Relaxed structures: Sr2BN2Br

Biaxial strain was applied to Sr2BN2Br in the (0001) plane. Positive strain is tensile. Indices refer to the conventional cell of the ordered crystal (R-3m). The atoms and the rest of the lattice relaxed, so that the only stress is the imposed one.

Sr2BN2Br (R-3m), relaxed in PBEsol (VASP):
{"group": "R-3m", "cell": {"a": 4.085, "c": 26.436}, "sites": [["B", "3b", 0, 0, 0.5], ["Br", "3a", 0, 0, 0], ["N", "6c", 0, 0, 0.449], ["Sr", "6c", 0, 0, 0.2485]]}

Sr2BN2Br (R-3m), relaxed in revPBE+D3(BJ) (SIESTA):
{"group": "R-3m", "cell": {"a": 4.091, "c": 26.636}, "sites": [["B", "3b", 0, 0, 0.5], ["Br", "3a", 0, 0, 0], ["N", "6c", 0, 0, 0.449], ["Sr", "6c", 0, 0, 0.2483]]}

Sr2BN2Br (R-3m), -1% biaxial strain in the (0001) plane, relaxed in PBEsol (VASP):
{"group": "R-3m", "cell": {"a": 4.045, "c": 26.658}, "sites": [["B", "3b", 0, 0, 0.5], ["Br", "3a", 0, 0, 0], ["N", "6c", 0, 0, 0.4495], ["Sr", "6c", 0, 0, 0.2487]]}

Sr2BN2Br (R-3m), -1% biaxial strain in the (0001) plane, relaxed in revPBE+D3(BJ) (SIESTA):
{"group": "R-3m", "cell": {"a": 4.05, "c": 26.84}, "sites": [["B", "3b", 0, 0, 0.5], ["Br", "3a", 0, 0, 0], ["N", "6c", 0, 0, 0.4494], ["Sr", "6c", 0, 0, 0.2485]]}

Sr2BN2Br (R-3m), -2% biaxial strain in the (0001) plane, relaxed in PBEsol (VASP):
{"group": "R-3m", "cell": {"a": 4.004, "c": 26.885}, "sites": [["B", "3b", 0, 0, 0.5], ["Br", "3a", 0, 0, 0], ["N", "6c", 0, 0, 0.4499], ["Sr", "6c", 0, 0, 0.2488]]}

Sr2BN2Br (R-3m), -2% biaxial strain in the (0001) plane, relaxed in revPBE+D3(BJ) (SIESTA):
{"group": "R-3m", "cell": {"a": 4.009, "c": 27.043}, "sites": [["B", "3b", 0, 0, 0.5], ["Br", "3a", 0, 0, 0], ["N", "6c", 0, 0, 0.4498], ["Sr", "6c", 0, 0, 0.2487]]}

Sr2BN2Br (R-3m), -3% biaxial strain in the (0001) plane, relaxed in PBEsol (VASP):
{"group": "R-3m", "cell": {"a": 3.963, "c": 27.115}, "sites": [["B", "3b", 0, 0, 0.5], ["Br", "3a", 0, 0, 0], ["N", "6c", 0, 0, 0.4504], ["Sr", "6c", 0, 0, 0.249]]}

Sr2BN2Br (R-3m), -3% biaxial strain in the (0001) plane, relaxed in revPBE+D3(BJ) (SIESTA):
{"group": "R-3m", "cell": {"a": 3.968, "c": 27.254}, "sites": [["B", "3b", 0, 0, 0.5], ["Br", "3a", 0, 0, 0], ["N", "6c", 0, 0, 0.4502], ["Sr", "6c", 0, 0, 0.2489]]}

Sr2BN2Br (R-3m), -3% biaxial strain in the (0001) plane, other dimensions held, relaxed in PBEsol (VASP):
{"group": "R-3m", "cell": {"a": 3.963, "c": 26.437}, "sites": [["B", "3b", 0, 0, 0.5], ["Br", "3a", 0, 0, 0], ["N", "6c", 0, 0, 0.4492], ["Sr", "6c", 0, 0, 0.2496]]}

Sr2BN2Br (R-3m), -3% biaxial strain in the (0001) plane, other dimensions held, relaxed in revPBE+D3(BJ) (SIESTA):
{"group": "R-3m", "cell": {"a": 3.968, "c": 26.635}, "sites": [["B", "3b", 0, 0, 0.5], ["Br", "3a", 0, 0, 0], ["N", "6c", 0, 0, 0.4492], ["Sr", "6c", 0, 0, 0.2494]]}
